Relaxed structures: TiNb3

In TiNb3, every Nb atom was replaced by V, Mo or Ta. Each began in the structure of TiNb3, and the atoms and the lattice relaxed within its symmetry.

TiNb3 (P4/mmm), relaxed in SG4 (VASP):
{"group": "P4/mmm", "cell": {"a": 4.601, "c": 3.248}, "sites": [["Nb", "1c", 0.5, 0.5, 0], ["Nb", "2e", 0, 0.5, 0.5], ["Ti", "1a", 0, 0, 0]]}

TiNb3 (P4/mmm), relaxed in LDA (ABINIT):
{"group": "P4/mmm", "cell": {"a": 4.563, "c": 3.221}, "sites": [["Nb", "1c", 0.5, 0.5, 0], ["Nb", "2e", 0, 0.5, 0.5], ["Ti", "1a", 0, 0, 0]]}

TiNb3 (P4/mmm), relaxed in revTPSS (VASP):
{"group": "P4/mmm", "cell": {"a": 4.616, "c": 3.259}, "sites": [["Nb", "1c", 0.5, 0.5, 0], ["Nb", "2e", 0, 0.5, 0.5], ["Ti", "1a", 0, 0, 0]]}

TiNb3 (P4/mmm), relaxed in vdW-DF2 (SIESTA):
{"group": "P4/mmm", "cell": {"a": 4.742, "c": 3.358}, "sites": [["Nb", "1c", 0.5, 0.5, 0], ["Nb", "2e", 0, 0.5, 0.5], ["Ti", "1a", 0, 0, 0]]}

TiV3 (P4/mmm), relaxed in r2SCAN (VASP):
{"group": "P4/mmm", "cell": {"a": 4.315, "c": 3.045}, "sites": [["Ti", "1a", 0, 0, 0], ["V", "1c", 0.5, 0.5, 0], ["V", "2e", 0, 0.5, 0.5]]}

TiV3 (P4/mmm), relaxed in LDA (ABINIT):
{"group": "P4/mmm", "cell": {"a": 4.219, "c": 2.983}, "sites": [["Ti", "1a", 0, 0, 0], ["V", "1c", 0.5, 0.5, 0], ["V", "2e", 0, 0.5, 0.5]]}

TiMo3 (P4/mmm), relaxed in r2SCAN (VASP):
{"group": "P4/mmm", "cell": {"a": 4.452, "c": 3.154}, "sites": [["Mo", "1c", 0.5, 0.5, 0], ["Mo", "2e", 0, 0.5, 0.5], ["Ti", "1a", 0, 0, 0]]}

TiMo3 (P4/mmm), relaxed in SG4 (VASP):
{"group": "P4/mmm", "cell": {"a": 4.419, "c": 3.126}, "sites": [["Mo", "1c", 0.5, 0.5, 0], ["Mo", "2e", 0, 0.5, 0.5], ["Ti", "1a", 0, 0, 0]]}

TiMo3 (P4/mmm), relaxed in LDA (ABINIT):
{"group": "P4/mmm", "cell": {"a": 4.387, "c": 3.103}, "sites": [["Mo", "1c", 0.5, 0.5, 0], ["Mo", "2e", 0, 0.5, 0.5], ["Ti", "1a", 0, 0, 0]]}

TiMo3 (P4/mmm), relaxed in revTPSS (VASP):
{"group": "P4/mmm", "cell": {"a": 4.434, "c": 3.137}, "sites": [["Mo", "1c", 0.5, 0.5, 0], ["Mo", "2e", 0, 0.5, 0.5], ["Ti", "1a", 0, 0, 0]]}

TiMo3 (P4/mmm), relaxed in vdW-DF2 (SIESTA):
{"group": "P4/mmm", "cell": {"a": 4.553, "c": 3.225}, "sites": [["Mo", "1c", 0.5, 0.5, 0], ["Mo", "2e", 0, 0.5, 0.5], ["Ti", "1a", 0, 0, 0]]}

TiTa3 (P4/mmm), relaxed in LDA (ABINIT):
{"group": "P4/mmm", "cell": {"a": 4.56, "c": 3.219}, "sites": [["Ta", "1c", 0.5, 0.5, 0], ["Ta", "2e", 0, 0.5, 0.5], ["Ti", "1a", 0, 0, 0]]}

TiV3 (P4/mmm), held on the lattice of TiNb3, spin-polarized, relaxed in r2SCAN (VASP) (doubtful):
{"group": "P4/mmm", "cell": {"a": 4.646, "c": 3.28}, "sites": [["Ti", "1a", 0, 0, 0], ["V", "1c", 0.5, 0.5, 0], ["V", "2e", 0, 0.5, 0.5]]}

TiV3 (P4/mmm), held on the lattice of TiNb3, spin-polarized, relaxed in PBEsol (VASP):
{"group": "P4/mmm", "cell": {"a": 4.598, "c": 3.245}, "sites": [["Ti", "1a", 0, 0, 0], ["V", "1c", 0.5, 0.5, 0], ["V", "2e", 0, 0.5, 0.5]]}

TiV3 (P4/mmm), held on the lattice of TiNb3, spin-polarized, relaxed in LDA (ABINIT) (doubtful):
{"group": "P4/mmm", "cell": {"a": 4.563, "c": 3.221}, "sites": [["Ti", "1a", 0, 0, 0], ["V", "1c", 0.5, 0.5, 0], ["V", "2e", 0, 0.5, 0.5]]}
